Trigonal Zr3Nb3Au2 from first principles

This crystal was modelled from Nb3Au (Pm-3n) by replacing 50% of the Nb by Zr in an ordered pattern.

How was it computed?
r2SCAN: meta-GGA DFT (VASP), gave the structure
HSE06: hybrid DFT (VASP), at the r2SCAN geometry
PBEsol: plane-wave DFT (Quantum ESPRESSO), relaxed for itself

Computing times, on virtual CPUs of a shared AMD EPYC server
Method | k-points | One run
r2SCAN (VASP) | 7×7×7 | not given
r2SCAN (GPAW) | 7×7×7 | 5.5 min on 8 CPUs
PBEsol (Quantum ESPRESSO) | 7×7×7 | not given
revTPSS (VASP) | 7×7×7 | not given
OFR2 (VASP) | 7×7×7 | not given
HSE06 (VASP) | 6×6×6 | not given
N12-SX (VASP) | 6×6×6 | not given
PBEsol+DMFT (w2dynamics) | 6×6×6 | not given
One run is the wall time to compute the 8-atom cell from scratch, at fixed geometry with those k-points, plus any analysis of its bands, orbitals and charges, which differs between methods. HSE06 (VASP) takes its exact exchange from every second k-point along each axis. N12-SX (VASP) takes its exact exchange from every second k-point along each axis. DMFT's k-points and times are for primitive cells, which can have fewer atoms, and one run covers its bands and all the iterations of its loop.

HSE06 tends to make a metal's bands too wide and its moments too large, so a GGA is often nearer to measurement. The density of states is a broadened average over interpolated bands, and can be 20% or more from the value at the Fermi level itself.

Where are the atoms?
The crystal is trigonal (R32). Its primitive cell in extended XYZ format, in Å:
8
Lattice="5.3557 -0.0295 -0.0295 -0.0295 5.3557 0.0295 -0.0295 0.0295 5.3557" pbc="T T T"
Zr 1.324 0.045 2.633
Zr 2.693 4.002 0.045
Zr 5.281 2.633 4.002
Nb 4.002 0.062 2.587
Nb 2.739 1.324 0.062
Nb 5.265 2.587 1.324
Au -0.015 5.341 5.341
Au 2.604 2.722 2.722

What is known of its stability?
At 0 K, the machine-learned potential MACE-MPA-0 finds no imaginary vibration in a supercell of 64 atoms. Its r2SCAN energy of mixing from Nb3Au and Zr3Au in the Pm-3n structure is −24 meV/atom.

What does the calculation predict?
Property | Method and value
Formation energy (eV/atom) | r2SCAN gives −0.282, PBEsol gives −0.282
Volume per atom (Å³) | r2SCAN gives 19.20, PBEsol gives 18.66
Density of states within 0.4 eV of E_F (states/eV per atom) | r2SCAN gives 0.70, HSE06 gives 0.43, PBEsol gives 0.78

It has no band gap in r2SCAN, and the states at the Fermi level are mainly Nb d and Zr d. It has none in HSE06 or N12-SX either. Dynamical mean-field theory (PBEsol+DMFT in w2dynamics; U = 3 eV and J = 0.48 eV on Nb d) describes the paramagnet at 600 K. Such results depend on U and J. The paramagnet is a Fermi liquid. It has a mass enhancement of 1.1 and no large unscreened d moment.